Relaxed structures: CrRuFe2

A uniaxial stress strained CrRuFe2 along [110]. Positive strain is tensile. The atoms and the rest of the lattice relaxed, so that the only stress is the imposed one.

CrRuFe2 (P4/mmm), spin-polarized, relaxed in BEEF-vdW (VASP) (doubtful):
{"group": "P4/mmm", "cell": {"a": 3.656, "c": 3.705}, "sites": [["Cr", "1a", 0, 0, 0], ["Fe", "2e", 0, 0.5, 0.5], ["Ru", "1c", 0.5, 0.5, 0]]}

CrRuFe2 (P4/mmm), +0.8% uniaxial strain along [110], spin-polarized, relaxed in PBEsol (VASP) (doubtful):
{"group": "Cmmm", "cell": {"a": 5.016, "b": 5.058, "c": 3.603}, "sites": [["Cr", "2a", 0, 0, 0], ["Fe", "4f", 0.25, 0.25, 0.5], ["Ru", "2b", 0, 0.5, 0]]}

CrRuFe2 (P4/mmm), +0.8% uniaxial strain along [110], spin-polarized, relaxed in BEEF-vdW (VASP) (doubtful):
{"group": "Cmmm", "cell": {"a": 5.172, "b": 5.211, "c": 3.693}, "sites": [["Cr", "2a", 0, 0, 0], ["Fe", "4f", 0.25, 0.25, 0.5], ["Ru", "2b", 0, 0.5, 0]]}

CrRuFe2 (P4/mmm), +1.6% uniaxial strain along [110], spin-polarized, relaxed in PBEsol (VASP) (doubtful):
{"group": "Cmmm", "cell": {"a": 5.015, "b": 5.098, "c": 3.591}, "sites": [["Cr", "2a", 0, 0, 0], ["Fe", "4f", 0.25, 0.25, 0.5], ["Ru", "2b", 0, 0.5, 0]]}

CrRuFe2 (P4/mmm), +1.6% uniaxial strain along [110], spin-polarized, relaxed in BEEF-vdW (VASP) (doubtful):
{"group": "Cmmm", "cell": {"a": 5.174, "b": 5.253, "c": 3.681}, "sites": [["Cr", "2a", 0, 0, 0], ["Fe", "4f", 0.25, 0.25, 0.5], ["Ru", "2b", 0, 0.5, 0]]}

CrRuFe2 (P4/mmm), +2.4% uniaxial strain along [110], spin-polarized, relaxed in PBEsol (VASP) (doubtful):
{"group": "Cmmm", "cell": {"a": 5.015, "b": 5.138, "c": 3.579}, "sites": [["Cr", "2a", 0, 0, 0], ["Fe", "4f", 0.25, 0.25, 0.5], ["Ru", "2b", 0, 0.5, 0]]}

CrRuFe2 (P4/mmm), +2.4% uniaxial strain along [110], spin-polarized, relaxed in BEEF-vdW (VASP) (doubtful):
{"group": "Cmmm", "cell": {"a": 5.176, "b": 5.294, "c": 3.667}, "sites": [["Cr", "2a", 0, 0, 0], ["Fe", "4f", 0.25, 0.25, 0.5], ["Ru", "2b", 0, 0.5, 0]]}

CrRuFe2 (P4/mmm), +2.4% uniaxial strain along [110], other dimensions held, spin-polarized, relaxed in PBEsol (VASP) (doubtful):
{"group": "Cmmm", "cell": {"a": 5.018, "b": 5.138, "c": 3.615}, "sites": [["Cr", "2a", 0, 0, 0], ["Fe", "4f", 0.25, 0.25, 0.5], ["Ru", "2b", 0, 0.5, 0]]}

CrRuFe2 (P4/mmm), +2.4% uniaxial strain along [110], other dimensions held, spin-polarized, relaxed in BEEF-vdW (VASP) (doubtful):
{"group": "Cmmm", "cell": {"a": 5.17, "b": 5.294, "c": 3.706}, "sites": [["Cr", "2a", 0, 0, 0], ["Fe", "4f", 0.25, 0.25, 0.5], ["Ru", "2b", 0, 0.5, 0]]}
